Relaxed structures: CdZnS2

One point defect at a time was put into CdZnS2: S vacancy; S interstitial. The perfect cell has 32 atoms. Its lattice was held, and the atoms relaxed.

A neutral S vacancy in CdZnS2 (P-4m2), 32-atom cell, relaxed in r2SCAN (VASP):
{"group": "Fmm2", "cell": {"a": 15.826, "b": 15.826, "c": 11.42}, "sites": [["Cd", "8d", 0.0878, 0, 0.5993], ["Cd", "8d", 0.1299, 0, 0.1233], ["Cd", "16e", 0.1283, 0.2456, 0.6305], ["S", "4a", 0, 0, 0.9926], ["S", "8b", 0.25, 0.25, 0.4871], ["S", "8c", 0, 0.2451, 0.9942], ["S", "8d", 0.2383, 0, 0.4957], ["S", "16e", 0.1248, 0.1187, 0.7626], ["S", "16e", 0.1253, 0.1246, 0.2659], ["Zn", "8c", 0, 0.1219, 0.8739], ["Zn", "8c", 0, 0.1479, 0.3609], ["Zn", "16e", 0.2474, 0.1218, 0.8788]]}

A neutral S vacancy in CdZnS2 (P-4m2), 32-atom cell, relaxed in PBEsol (VASP):
{"group": "Fmm2", "cell": {"a": 15.73, "b": 15.73, "c": 11.314}, "sites": [["Cd", "8d", 0.0883, 0, 0.5988], ["Cd", "8d", 0.1298, 0, 0.1231], ["Cd", "16e", 0.128, 0.246, 0.6308], ["S", "4a", 0, 0, 0.9925], ["S", "8b", 0.25, 0.25, 0.4873], ["S", "8c", 0, 0.2451, 0.9947], ["S", "8d", 0.2382, 0, 0.496], ["S", "16e", 0.1246, 0.1182, 0.7615], ["S", "16e", 0.1254, 0.1243, 0.2658], ["Zn", "8c", 0, 0.1224, 0.8737], ["Zn", "8c", 0, 0.1453, 0.3637], ["Zn", "16e", 0.2474, 0.1218, 0.8784]]}

A neutral S interstitial in CdZnS2 (P-4m2), 32-atom cell, relaxed in r2SCAN (VASP):
33
Lattice="7.9129 0 5.7098 0 7.9129 5.7098 -7.9129 0 5.7098" pbc="T T T"
S -0.11 1.965 4.073
S 2.937 1.965 4.554
Cd 0.095 0.008 5.649
Cd 0.095 3.923 5.649
S -5.922 3.966 7.189
S -1.922 3.965 7.189
S 1.991 7.878 7.189
S 1.979 3.994 7.331
S 6.002 3.994 7.331
S -1.911 7.85 7.331
Zn -6.15 1.965 8.319
Zn -1.689 1.965 8.32
Zn 2.094 1.965 8.504
Zn 5.889 1.965 8.505
Zn -5.937 5.875 8.562
Zn -1.91 5.875 8.562
Zn 1.976 5.969 8.562
S 0.181 1.965 9.784
S 3.991 1.965 9.82
S -3.923 5.892 9.781
S 0.034 5.922 9.84
S 3.99 5.952 9.781
S -2.865 1.965 10.264
Cd 3.991 3.96 11.349
Cd -3.922 7.883 11.349
Cd -0.027 0.007 11.36
Cd -0.027 3.924 11.36
Cd -3.922 4.138 11.54
Cd 3.991 7.706 11.54
S -1.922 7.878 12.899
S 1.979 7.85 13.041
Zn -1.91 5.969 14.272
S 0.034 5.922 15.549

A neutral S interstitial in CdZnS2 (P-4m2), 32-atom cell, relaxed in PBEsol (VASP):
33
Lattice="7.8648 0 5.657 0 7.8648 5.657 -7.8648 0 5.657" pbc="T T T"
S -0.098 1.954 4.039
S 2.902 1.954 4.534
Cd 0.094 0.009 5.599
Cd 0.094 3.898 5.599
S -5.885 3.944 7.116
S -1.912 3.945 7.117
S 1.98 7.827 7.116
S 1.968 3.968 7.26
S 5.965 3.967 7.26
S -1.899 7.805 7.26
Zn -6.104 1.954 8.237
Zn -1.693 1.954 8.237
Zn 2.079 1.954 8.427
Zn 5.854 1.954 8.427
Zn -5.902 5.839 8.483
Zn -1.894 5.84 8.483
Zn 1.963 5.933 8.483
S 0.166 1.954 9.695
S 3.967 1.954 9.736
S -3.898 5.858 9.688
S 3.967 5.914 9.688
S 0.035 5.886 9.754
S -2.834 1.954 10.191
Cd 3.967 3.942 11.242
Cd -3.898 7.83 11.242
Cd -0.026 0.009 11.255
Cd -0.026 3.898 11.255
Cd -3.898 4.111 11.426
Cd 3.967 7.66 11.426
S -1.912 7.827 12.774
S 1.968 7.804 12.917
Zn -1.894 5.932 14.14
S 0.035 5.886 15.411
